Relaxed structures: Au2O3I

Hydrostatic pressure was applied to Au2O3I. The atoms and the lattice relaxed at each pressure.

Au2O3I (R-3m), at 4 GPa, relaxed in PBEsol (VASP):
{"group": "R-3m", "cell": {"a": 6.543, "c": 15.628}, "sites": [["Au", "3b", 0, 0, 0.5], ["Au", "9e", 0, 0.5, 0], ["I", "6c", 0, 0, 0.1795], ["O", "18h", 0.0571, 0.5286, 0.2694]]}

Au2O3I (R-3m), at 8 GPa, relaxed in PBEsol (VASP):
{"group": "R-3m", "cell": {"a": 6.377, "c": 15.718}, "sites": [["Au", "3b", 0, 0, 0.5], ["Au", "9e", 0, 0.5, 0], ["I", "6c", 0, 0, 0.1798], ["O", "18h", 0.048, 0.524, 0.2681]]}

Au2O3I (R-3m), at 12 GPa, relaxed in PBEsol (VASP):
{"group": "R-3m", "cell": {"a": 6.222, "c": 15.847}, "sites": [["Au", "3b", 0, 0, 0.5], ["Au", "9e", 0, 0.5, 0], ["I", "6c", 0, 0, 0.18], ["O", "18h", 0.0392, 0.5196, 0.267]]}
